Relaxed structures: Hf2MoO6

The amount of V in Hf2MoO6 was varied, by putting it in place of one Hf atom in cells of 36 and 18 atoms. In each cell the atoms and the lattice relaxed.

Hf2MoO6 (C2/m), spin-polarized, relaxed in r2SCAN:
{"group": "C2/m", "cell": {"a": 15.453, "b": 3.304, "c": 4.058, "beta": 104.96}, "sites": [["Hf", "4i", 0.1718, 0.5, 0.6706], ["Mo", "2a", 0, 0, 0], ["O", "4i", 0.0576, 0.5, 0.2673], ["O", "4i", 0.1049, 0, 0.7921], ["O", "4i", 0.2314, 0.5, 0.2435]]}

Hf2MoO6 (C2/m), spin-polarized, relaxed in PBEsol:
{"group": "C2/m", "cell": {"a": 15.385, "b": 3.292, "c": 4.043, "beta": 105.08}, "sites": [["Hf", "4i", 0.1719, 0.5, 0.6697], ["Mo", "2a", 0, 0, 0], ["O", "4i", 0.0568, 0.5, 0.2678], ["O", "4i", 0.1047, 0, 0.7944], ["O", "4i", 0.2311, 0.5, 0.2427]]}

Hf2MoO6 (C2/m), spin-polarized, relaxed in HISS:
{"group": "C2/m", "cell": {"a": 15.438, "b": 3.3, "c": 4.032, "beta": 104.96}, "sites": [["Hf", "4i", 0.1716, 0.5, 0.6726], ["Mo", "2a", 0, 0, 0], ["O", "4i", 0.0589, 0.5, 0.2658], ["O", "4i", 0.1044, 0, 0.7948], ["O", "4i", 0.2331, 0.5, 0.2456]]}

V substituting for Hf in Hf2MoO6 (C2/m), 12.5% V, spin-polarized, relaxed in r2SCAN:
36
Lattice="6.5571 4.0478 0.0633 6.5466 -4.0718 0.0525 1.696 2.0778 -7.3942" pbc="T T T"
Mo 4.969 2.105 -7.351
Mo 8.246 -1.968 -7.328
Mo 8.264 2.039 -7.31
Mo 11.5 2.032 -7.267
O 3.324 1.189 -6.559
O 6.624 1.206 -6.488
O 9.885 1.208 -6.419
O 13.151 1.192 -6.432
O 8.292 -0.758 -5.821
O 4.908 3.309 -5.835
O 8.224 3.322 -5.794
O 11.537 3.326 -5.759
Hf 3.313 0.021 -4.832
Hf 6.632 0.033 -4.795
V 9.866 0.006 -4.77
Hf 6.553 4.088 -4.791
O 3.312 1.992 -3.959
O 6.578 -2.057 -3.937
O 6.587 2.004 -3.919
O 9.859 2.005 -3.889
O 4.956 0.064 -3.387
O 8.244 0.052 -3.381
O 8.202 4.115 -3.356
O 11.465 0.045 -3.349
Hf 8.215 -2.014 -2.508
Hf 4.924 2.048 -2.517
Hf 8.225 2.015 -2.49
Hf 11.473 2.01 -2.467
O 3.281 -1.258 -1.493
O 6.558 -1.251 -1.494
O 9.833 -1.262 -1.453
O 6.568 2.806 -1.463
O 8.187 0.834 -0.777
O 11.495 0.835 -0.756
O 1.641 0.876 -0.849
O 4.892 0.856 -0.809

V substituting for Hf in Hf2MoO6 (C2/m), 12.5% V, spin-polarized, relaxed in PBEsol:
36
Lattice="6.5269 4.0315 0.0608 6.5146 -4.0524 0.0457 1.6934 2.0652 -7.3635" pbc="T T T"
Mo 8.214 -1.961 -7.305
Mo 8.228 2.029 -7.286
Mo 4.948 2.091 -7.318
Mo 11.457 2.028 -7.249
O 3.315 1.173 -6.545
O 6.583 1.191 -6.478
O 9.834 1.202 -6.392
O 13.091 1.182 -6.424
O 8.282 -0.751 -5.784
O 4.858 3.299 -5.803
O 8.18 3.3 -5.772
O 11.488 3.298 -5.74
Hf 3.299 0.023 -4.816
Hf 6.61 0.033 -4.779
V 9.82 0.02 -4.769
Hf 6.519 4.072 -4.774
O 3.299 1.985 -3.953
O 6.549 -2.049 -3.934
O 6.558 1.994 -3.918
O 9.814 1.989 -3.895
O 8.222 0.049 -3.366
O 4.937 0.057 -3.371
O 11.396 0.042 -3.34
O 8.166 4.094 -3.341
Hf 8.18 -2.012 -2.505
Hf 4.905 2.031 -2.51
Hf 8.189 2.005 -2.484
Hf 11.421 1.999 -2.466
O 3.27 -1.237 -1.5
O 6.532 -1.245 -1.493
O 6.539 2.803 -1.471
O 9.791 -1.26 -1.445
O 8.159 0.835 -0.767
O 1.639 0.872 -0.832
O 4.888 0.859 -0.792
O 11.428 0.845 -0.745

V substituting for Hf in Hf2MoO6 (C2/m), 12.5% V, spin-polarized, relaxed in HISS:
36
Lattice="6.5408 4.0228 0.0968 6.5402 -4.0627 0.0828 1.6543 2.0642 -7.375" pbc="T T T"
Mo 8.191 -1.966 -7.279
Mo 8.195 2.035 -7.274
Mo 4.917 2.085 -7.32
Mo 11.419 1.992 -7.19
O 3.256 1.192 -6.531
O 6.613 1.212 -6.417
O 9.898 1.195 -6.339
O 13.159 1.17 -6.345
O 8.248 -0.787 -5.851
O 4.898 3.277 -5.776
O 8.203 3.269 -5.725
O 11.507 3.313 -5.715
Hf 3.289 0 -4.814
Hf 6.591 0.024 -4.753
Hf 6.527 4.043 -4.76
V 9.863 -0.022 -4.695
O 6.557 -2.054 -3.899
O 3.289 1.978 -3.922
O 6.557 1.985 -3.832
O 9.831 1.985 -3.814
O 8.218 0.04 -3.388
O 4.926 0.062 -3.384
O 11.437 0.034 -3.284
O 8.165 4.089 -3.315
Hf 8.174 -2.003 -2.467
Hf 4.884 2.043 -2.487
Hf 8.2 2 -2.447
Hf 11.435 1.998 -2.396
O 3.252 -1.278 -1.472
O 6.516 -1.24 -1.479
O 9.788 -1.254 -1.408
O 6.533 2.808 -1.373
O 1.566 0.863 -0.856
O 4.84 0.836 -0.808
O 8.119 0.8 -0.767
O 11.485 0.798 -0.692

V substituting for Hf in Hf2MoO6 (C2/m), 12.5% V, spin-polarized, relaxed in HSE06:
36
Lattice="6.5482 4.0406 0.0925 6.5473 -4.0802 0.0817 1.6594 2.0762 -7.3876" pbc="T T T"
Mo 8.204 -1.971 -7.292
Mo 8.207 2.047 -7.29
Mo 4.925 2.1 -7.335
Mo 11.436 2.003 -7.204
O 3.266 1.197 -6.547
O 6.623 1.216 -6.438
O 9.909 1.201 -6.359
O 13.171 1.176 -6.365
O 8.264 -0.783 -5.849
O 4.901 3.292 -5.79
O 8.213 3.289 -5.74
O 11.524 3.328 -5.726
Hf 3.295 0.008 -4.823
Hf 6.602 0.031 -4.762
Hf 6.535 4.069 -4.77
V 9.873 -0.011 -4.708
O 6.565 -2.063 -3.909
O 3.294 1.985 -3.934
O 6.566 1.995 -3.852
O 9.843 1.992 -3.831
O 8.228 0.041 -3.386
O 4.934 0.065 -3.386
O 11.447 0.035 -3.295
O 8.175 4.108 -3.322
Hf 8.186 -2.016 -2.474
Hf 4.891 2.049 -2.496
Hf 8.21 2.006 -2.454
Hf 11.448 2.002 -2.406
O 3.257 -1.281 -1.477
O 6.525 -1.248 -1.482
O 9.8 -1.259 -1.415
O 6.541 2.82 -1.39
O 4.848 0.845 -0.804
O 8.128 0.809 -0.762
O 1.576 0.869 -0.85
O 11.493 0.804 -0.698

V substituting for Hf in Hf2MoO6 (C2/m), 25% V, spin-polarized, relaxed in r2SCAN:
18
Lattice="-3.2479 4.0579 -0.0186 -3.2611 -4.0482 -0.0318 -1.687 1.9802 7.3489" pbc="T T T"
Mo -6.509 0.017 -0.004
Mo -3.246 0.002 0.021
O -4.894 -0.904 0.797
O -1.639 -0.832 0.9
O -3.212 -2.801 1.477
O -3.332 1.246 1.477
V -4.902 2.015 2.495
Hf -1.65 2.009 2.55
O -4.911 -0.068 3.362
O -1.658 -0.053 3.38
O -6.514 2.048 3.873
O -3.31 2.047 3.905
Hf -3.292 -0.037 4.767
Hf -3.291 4.027 4.764
O -4.934 0.747 5.829
O -4.918 4.825 5.81
O -3.312 2.836 6.489
O -6.546 2.857 6.452

V substituting for Hf in Hf2MoO6 (C2/m), 25% V, spin-polarized, relaxed in PBEsol:
18
Lattice="-3.2289 4.0328 -0.0222 -3.242 -4.0231 -0.0303 -1.6746 1.9635 7.3226" pbc="T T T"
Mo -6.468 0.023 -0.007
Mo -3.236 0.004 0.021
O -4.869 -0.917 0.772
O -1.621 -0.818 0.905
O -3.155 -2.775 1.492
O -3.345 1.242 1.497
V -4.87 2.019 2.474
Hf -1.639 1.994 2.532
O -4.882 -0.075 3.333
O -1.644 -0.065 3.345
O -6.461 2.028 3.862
O -3.303 2.026 3.894
Hf -3.273 -0.044 4.745
Hf -3.269 3.993 4.749
O -4.899 0.733 5.802
O -4.893 4.796 5.772
O -6.508 2.836 6.443
O -3.293 2.823 6.483

V substituting for Hf in Hf2MoO6 (C2/m), 25% V, spin-polarized, relaxed in HISS:
18
Lattice="-3.2355 4.0437 -0.0067 -3.2545 -4.0388 -0.023 -1.7039 1.9762 7.3372" pbc="T T T"
Mo -6.468 0.015 0.007
Mo -3.21 0.004 0.036
O -4.851 -0.882 0.817
O -1.712 -0.835 0.908
O -3.318 1.244 1.411
O -3.248 -2.829 1.512
V -4.925 1.991 2.522
Hf -1.642 1.993 2.549
O -4.904 -0.069 3.395
O -1.681 -0.047 3.394
O -6.504 2.046 3.88
O -3.32 2.044 3.877
Hf -3.287 -0.022 4.779
Hf -3.3 4.022 4.757
O -4.897 4.822 5.793
O -4.942 0.751 5.877
O -6.493 2.843 6.451
O -3.328 2.808 6.473

V substituting for Hf in Hf2MoO6 (C2/m), 25% V, spin-polarized, relaxed in HSE06:
18
Lattice="-3.2413 4.0616 -0.01 -3.2582 -4.055 -0.0246 -1.7014 1.9833 7.3446" pbc="T T T"
Mo -6.477 0.016 0.004
Mo -3.216 0.004 0.034
O -4.859 -0.892 0.813
O -1.702 -0.836 0.905
O -3.329 1.25 1.424
O -3.242 -2.837 1.505
V -4.926 2.008 2.516
Hf -1.646 2.008 2.553
O -4.91 -0.072 3.391
O -1.678 -0.05 3.392
O -6.51 2.054 3.879
O -3.323 2.051 3.885
Hf -3.291 -0.03 4.78
Hf -3.302 4.033 4.761
O -4.907 4.843 5.799
O -4.944 0.754 5.871
O -3.329 2.825 6.481
O -6.507 2.856 6.458
